BaCaCu2O4 (Amm2)

This crystal was modelled from BaSrCu2O4 (Amm2; itself made from SrCuO2 by substitution) by replacing Sr by Ca.

Method
PBE: plane-wave DFT (VASP), gave the structure
MACE-MPA-0: machine-learned potential, relaxed for itself

Computing times, on virtual CPUs of a shared server
Method | k-points | One run
PBE (VASP) | 10×10×10 | 1.9 min on 8 CPUs
MACE-MPA-0 | n/a | under 1 s on 1 CPU
One run is the wall time to compute the 8-atom cell from scratch, at fixed geometry with those k-points, plus any analysis of its bands, orbitals and charges, which differs between methods.

A machine-learned potential finds that this structure, once disturbed, distorts and gains at least 32 meV per atom. The density of states is a broadened average over interpolated bands, and can be 20% or more from the value at the Fermi level itself.

Structure
The crystal is orthorhombic (Amm2). Its primitive cell in extended XYZ format, in Å:
8
Lattice="0 -3.7377 0 4.0207 0 0 0 1.8688 8.1414" pbc="T T T"
O 2.01 -1.869 5.15
O 0 0 2.869
O 0 -1.869 7.306
O 2.01 0 0.973
Cu 0 0 1.026
Cu 2.01 -1.869 7.152
Ca 2.01 -1.869 2.69
Ba 0 0 5.401

Properties
Property | PBE | MACE-MPA-0
Formation energy (eV/atom) | −1.643 | −1.771
Volume per atom (Å³) | 15.29 | 15.19
Density of states at E_F (states/eV per atom) | 0.19 | n/a

It has no band gap in PBE, and the states at the Fermi level are mainly Cu d and O p.

Stability
At 0 K, MACE-MPA-0 finds it unstable, with imaginary vibration at the zone centre (down to 137i cm⁻¹).